Crystal record: CaPtF (R-3m)

CaPtF was modelled from BaPtF (R-3m) by replacing Ba by Ca.

r2SCAN: meta-GGA DFT (VASP), gave the structure
HSE06: hybrid DFT (VASP), at the r2SCAN geometry
PBEsol: plane-wave DFT (VASP), relaxed for itself
PET-MAD-S 1.6: machine-learned potential, relaxed for itself

Computing times, on virtual CPUs of a shared Intel Xeon server
Method | k-points | One run
r2SCAN (VASP) | 10×10×10 | not given
r2SCAN (GPAW) | 10×10×10 | 15 min on 8 CPUs
PBEsol (VASP) | 10×10×10 | not given
OFR2 (VASP) | 10×10×10 | not given
HSE06 (VASP) | 5×5×5 | not given
PET-MAD-S 1.6 | n/a | under 1 s on 1 CPU
One run is the wall time to compute the 6-atom cell from scratch, at fixed geometry with those k-points, plus any analysis of its bands, orbitals and charges, which differs between methods.

A machine-learned potential finds that this structure, once disturbed, distorts and gains at least 50 meV per atom. Spin-orbit coupling is left out of the properties listed below, though the crystal holds Pt.

data_CaPtF
_symmetry_space_group_name_H-M 'R-3m'
_symmetry_Int_Tables_number 166
_cell_length_a 4.232
_cell_length_b 4.232
_cell_length_c 21.801
_cell_angle_alpha 90
_cell_angle_beta 90
_cell_angle_gamma 120
loop_
_atom_site_label
_atom_site_fract_x
_atom_site_fract_y
_atom_site_fract_z
F1 0 0 0.1993
Ca1 0 0 0.0954
Pt1 0 0 0.3363

Ca has 4 F at 2.27 to 2.59 Å.

Property | r2SCAN | HSE06 | PBEsol | PET-MAD-S 1.6
Band gap (eV) | 0.06 | 0.21 | 0.00 | n/a
Formation energy (eV/atom) | −2.376 | n/a | −2.147 | −2.369
Volume per atom (Å³) | 18.79 | n/a | 18.47 | 19.03
Bulk modulus (GPa) | n/a | n/a | 92 | 94
Shear modulus (GPa) | n/a | n/a | 23 | 18
Debye temperature from elasticity (K) | n/a | n/a | 219 | 196
Highest TO phonon at Γ (cm⁻¹) | n/a | n/a | 319 | 327

At 0 K, PBEsol finds no imaginary vibration at the zone centre.